Relaxed structures: WMoRuCo

In WMoRuCo, every W atom was replaced by Ti or Ta. Each began in the structure of WMoRuCo, and the atoms and the lattice relaxed within its symmetry.

TiMoRuCo (Pmmm), held on the lattice of WMoRuCo, spin-polarized, relaxed in PBEsol (VASP):
{"group": "Pmmm", "cell": {"a": 3.73, "b": 3.802, "c": 3.825}, "sites": [["Co", "1f", 0.5, 0.5, 0], ["Mo", "1g", 0, 0.5, 0.5], ["Ru", "1d", 0.5, 0, 0.5], ["Ti", "1a", 0, 0, 0]]}

TiMoRuCo (Pmmm), held on the lattice of WMoRuCo, spin-polarized, relaxed in PBE (CP2K):
{"group": "Pmmm", "cell": {"a": 3.774, "b": 3.842, "c": 3.851}, "sites": [["Co", "1f", 0.5, 0.5, 0], ["Mo", "1g", 0, 0.5, 0.5], ["Ru", "1d", 0.5, 0, 0.5], ["Ti", "1a", 0, 0, 0]]}
